Crystal record: Pb5HgTe6 (C2/m)

Pb5HgTe6 was derived from Pb5SnTe6 (C2/m) by replacing Sn by Hg.

Our DFT code relaxed the cell in r2SCAN, with our DFT code's soft PAW datasets, plane waves to 500 eV, Gaussian smearing of 0.02 eV. A copy was also relaxed with PBEsol (our DFT code) and the machine-learned potential PET-MAD-S 1.6.

Computing times, on virtual CPUs of a shared AMD EPYC server
Method | k-points | One run
r2SCAN (our DFT code) | 4×4×3 | 85 s on 1 CPU
r2SCAN (VASP) | 4×4×3 | not given
PBEsol (our DFT code) | 4×4×3 | 61 s on 1 CPU
SCAN (VASP) | 4×4×3 | not given
SCAN+rVV10 (VASP) | 4×4×3 | not given
HSE06 (our DFT code) | 2×2×2 | 74 s on 2 CPUs
PET-MAD-S 1.6 | n/a | under 1 s on 1 CPU
One run is the wall time to compute the 12-atom cell from scratch, at fixed geometry with those k-points, plus any analysis of its bands, orbitals and charges, which differs between methods. Semilocal runs correct the energies, forces and stresses of HSE06 (our DFT code) for a coarse k-mesh, and a single run's time leaves them out.

The crystal is monoclinic, C2/m (No. 12), with a = 7.920 Å, b = 13.699 Å, c = 7.946 Å, β = 109.6°. Its sites are Hg 2d (0, 1/2, 1/2); Te 4i (0.741, 0, 0.252), 8j (0.259, 0.1612, 0.258); Pb 2a (0, 0, 0), 4g (0, 0.3306, 0), 4h (0, 0.1657, 1/2). Hg has 6 Te at 3.13 to 3.17 Å.

Property | Method and value
Formation energy (eV/atom) | r2SCAN gives −0.409, PBEsol gives −0.294, PET-MAD-S 1.6 gives −0.438
Volume per atom (Å³) | r2SCAN gives 33.85, PBEsol gives 32.41, PET-MAD-S 1.6 gives 34.07
Bulk modulus (GPa) | PBEsol gives 45, PET-MAD-S 1.6 gives 38
Shear modulus (GPa) | PBEsol gives 16, PET-MAD-S 1.6 gives 16
Debye temperature from elasticity (K) | PBEsol gives 142, PET-MAD-S 1.6 gives 143
Highest TO phonon at Γ (cm⁻¹) | r2SCAN gives 110, PBEsol gives 110, PET-MAD-S 1.6 gives 108

It has no band gap in r2SCAN. The tight-binding model GFN1-xTB disagrees on the Debye temperature from elasticity, giving 232 K. The hybrid B3LYP in the program VASP has no result, as it ends with partly filled bands, in which exact exchange at long range can trap a run.

At 0 K, r2SCAN finds a vibration that is very soft or unstable, though PBEsol finds no imaginary vibration at the zone centre.